Relaxed structures: Pt4GeSi3

A uniaxial stress strained Pt4GeSi3 along [100]. Positive strain is tensile. Indices refer to the conventional cell of the ordered crystal (Pm). The atoms and the rest of the lattice relaxed, so that the only stress is the imposed one.

Pt4GeSi3 (Pm), -2.4% uniaxial strain along [100], relaxed in PBEsol (VASP):
{"group": "Pm", "cell": {"a": 5.495, "b": 3.664, "c": 6.002, "beta": 90.07}, "sites": [["Ge", "1b", 0.8222, 0.5, 0.4113], ["Pt", "1a", 0.0038, 0, 0.1808], ["Pt", "1a", 0.4933, 0, 0.3066], ["Pt", "1b", 0.0029, 0.5, 0.8098], ["Pt", "1b", 0.4978, 0.5, 0.7009], ["Si", "1a", 0.1809, 0, 0.5884], ["Si", "1a", 0.6787, 0, 0.9151], ["Si", "1b", 0.3204, 0.5, 0.0871]]}

Pt4GeSi3 (Pm), -1.2% uniaxial strain along [100], relaxed in PBEsol (VASP):
{"group": "Pm", "cell": {"a": 5.562, "b": 3.641, "c": 5.99, "beta": 90.1}, "sites": [["Ge", "1b", 0.8209, 0.5, 0.4121], ["Pt", "1a", 0.0041, 0, 0.1812], ["Pt", "1a", 0.4925, 0, 0.3066], ["Pt", "1b", 0.004, 0.5, 0.8091], ["Pt", "1b", 0.4983, 0.5, 0.7016], ["Si", "1a", 0.1808, 0, 0.587], ["Si", "1a", 0.6795, 0, 0.9166], ["Si", "1b", 0.32, 0.5, 0.086]]}

Pt4GeSi3 (Pm), +1.2% uniaxial strain along [100], relaxed in PBEsol (VASP):
{"group": "Pm", "cell": {"a": 5.697, "b": 3.599, "c": 5.962, "beta": 90.19}, "sites": [["Ge", "1b", 0.8182, 0.5, 0.4134], ["Pt", "1a", 0.0049, 0, 0.1818], ["Pt", "1a", 0.4906, 0, 0.3065], ["Pt", "1b", 0.0065, 0.5, 0.8076], ["Pt", "1b", 0.4992, 0.5, 0.703], ["Si", "1a", 0.1802, 0, 0.5842], ["Si", "1a", 0.681, 0, 0.9193], ["Si", "1b", 0.3194, 0.5, 0.0841]]}

Pt4GeSi3 (Pm), +2.4% uniaxial strain along [100], relaxed in PBEsol (VASP):
{"group": "Pm", "cell": {"a": 5.765, "b": 3.579, "c": 5.947, "beta": 90.25}, "sites": [["Ge", "1b", 0.8168, 0.5, 0.414], ["Pt", "1a", 0.0056, 0, 0.1821], ["Pt", "1a", 0.4894, 0, 0.3066], ["Pt", "1b", 0.0078, 0.5, 0.8069], ["Pt", "1b", 0.4994, 0.5, 0.7036], ["Si", "1a", 0.1798, 0, 0.5829], ["Si", "1a", 0.6819, 0, 0.9208], ["Si", "1b", 0.3192, 0.5, 0.0831]]}

Pt4GeSi3 (Pm), +2.4% uniaxial strain along [100], other dimensions held, relaxed in PBEsol (VASP):
{"group": "Pm", "cell": {"a": 5.765, "b": 3.619, "c": 5.978, "beta": 90.15}, "sites": [["Ge", "1b", 0.8167, 0.5, 0.4129], ["Pt", "1a", 0.0032, 0, 0.1817], ["Pt", "1a", 0.4876, 0, 0.3062], ["Pt", "1b", 0.0099, 0.5, 0.8062], ["Pt", "1b", 0.5019, 0.5, 0.7049], ["Si", "1a", 0.1805, 0, 0.584], ["Si", "1a", 0.6819, 0, 0.9198], ["Si", "1b", 0.3184, 0.5, 0.0843]]}
